Relaxed structures: Al2AsSb

In Al2AsSb, every Al atom was replaced by B, Ga or In. Each began in the structure of Al2AsSb, and the atoms and the lattice relaxed within its symmetry.

B2AsSb (R3m), relaxed in PBE (VASP):
{"group": "R3m", "cell": {"a": 3.577, "c": 17.548}, "sites": [["As", "3a", 0, 0, 0.6238], ["B", "3a", 0, 0, 0.5057], ["B", "3a", 0, 0, 0.9949], ["Sb", "3a", 0, 0, 0.1257]]}

Ga2AsSb (R3m), held on the lattice of Al2AsSb, relaxed in PBE (VASP):
{"group": "R3m", "cell": {"a": 4.231, "c": 20.764}, "sites": [["As", "3a", 0, 0, 0.3752], ["Ga", "3a", 0, 0, 0.0047], ["Ga", "3a", 0, 0, 0.495], ["Sb", "3a", 0, 0, 0.8751]]}
